Relaxed structures: YAlGa2N4

A uniaxial stress strained YAlGa2N4 along [001]. Positive strain is tensile. The atoms and the rest of the lattice relaxed, so that the only stress is the imposed one.

YAlGa2N4 (I-4), -1.6% uniaxial strain along [001], relaxed in r2SCAN (VASP):
{"group": "I-4", "cell": {"a": 4.723, "c": 9.025}, "sites": [["Al", "2b", 0, 0, 0.5], ["Ga", "2a", 0, 0, 0], ["Ga", "2c", 0, 0.5, 0.25], ["N", "8g", 0.2183, 0.7329, 0.3885], ["Y", "2d", 0, 0.5, 0.75]]}

YAlGa2N4 (I-4), -1.6% uniaxial strain along [001], relaxed in PBEsol (VASP):
{"group": "I-4", "cell": {"a": 4.712, "c": 9.005}, "sites": [["Al", "2b", 0, 0, 0.5], ["Ga", "2a", 0, 0, 0], ["Ga", "2c", 0, 0.5, 0.25], ["N", "8g", 0.2198, 0.7325, 0.3879], ["Y", "2d", 0, 0.5, 0.75]]}

YAlGa2N4 (I-4), -0.8% uniaxial strain along [001], relaxed in r2SCAN (VASP):
{"group": "I-4", "cell": {"a": 4.707, "c": 9.098}, "sites": [["Al", "2b", 0, 0, 0.5], ["Ga", "2a", 0, 0, 0], ["Ga", "2c", 0, 0.5, 0.25], ["N", "8g", 0.2184, 0.7331, 0.3883], ["Y", "2d", 0, 0.5, 0.75]]}

YAlGa2N4 (I-4), -0.8% uniaxial strain along [001], relaxed in PBEsol (VASP):
{"group": "I-4", "cell": {"a": 4.696, "c": 9.078}, "sites": [["Al", "2b", 0, 0, 0.5], ["Ga", "2a", 0, 0, 0], ["Ga", "2c", 0, 0.5, 0.25], ["N", "8g", 0.2198, 0.7326, 0.3877], ["Y", "2d", 0, 0.5, 0.75]]}

YAlGa2N4 (I-4), +0.8% uniaxial strain along [001], relaxed in r2SCAN (VASP):
{"group": "I-4", "cell": {"a": 4.678, "c": 9.245}, "sites": [["Al", "2b", 0, 0, 0.5], ["Ga", "2a", 0, 0, 0], ["Ga", "2c", 0, 0.5, 0.25], ["N", "8g", 0.2185, 0.7334, 0.388], ["Y", "2d", 0, 0.5, 0.75]]}

YAlGa2N4 (I-4), +0.8% uniaxial strain along [001], relaxed in PBEsol (VASP):
{"group": "I-4", "cell": {"a": 4.666, "c": 9.225}, "sites": [["Al", "2b", 0, 0, 0.5], ["Ga", "2a", 0, 0, 0], ["Ga", "2c", 0, 0.5, 0.25], ["N", "8g", 0.22, 0.7329, 0.3875], ["Y", "2d", 0, 0.5, 0.75]]}

YAlGa2N4 (I-4), +1.6% uniaxial strain along [001], relaxed in r2SCAN (VASP):
{"group": "I-4", "cell": {"a": 4.663, "c": 9.318}, "sites": [["Al", "2b", 0, 0, 0.5], ["Ga", "2a", 0, 0, 0], ["Ga", "2c", 0, 0.5, 0.25], ["N", "8g", 0.2186, 0.7336, 0.3879], ["Y", "2d", 0, 0.5, 0.75]]}

YAlGa2N4 (I-4), +1.6% uniaxial strain along [001], relaxed in PBEsol (VASP):
{"group": "I-4", "cell": {"a": 4.651, "c": 9.298}, "sites": [["Al", "2b", 0, 0, 0.5], ["Ga", "2a", 0, 0, 0], ["Ga", "2c", 0, 0.5, 0.25], ["N", "8g", 0.22, 0.7331, 0.3873], ["Y", "2d", 0, 0.5, 0.75]]}

YAlGa2N4 (I-4), +1.6% uniaxial strain along [001], other dimensions held, relaxed in r2SCAN (VASP):
{"group": "I-4", "cell": {"a": 4.692, "c": 9.318}, "sites": [["Al", "2b", 0, 0, 0.5], ["Ga", "2a", 0, 0, 0], ["Ga", "2c", 0, 0.5, 0.25], ["N", "8g", 0.2187, 0.7338, 0.3878], ["Y", "2d", 0, 0.5, 0.75]]}

YAlGa2N4 (I-4), +1.6% uniaxial strain along [001], other dimensions held, relaxed in PBEsol (VASP):
{"group": "I-4", "cell": {"a": 4.681, "c": 9.298}, "sites": [["Al", "2b", 0, 0, 0.5], ["Ga", "2a", 0, 0, 0], ["Ga", "2c", 0, 0.5, 0.25], ["N", "8g", 0.2202, 0.7333, 0.3873], ["Y", "2d", 0, 0.5, 0.75]]}
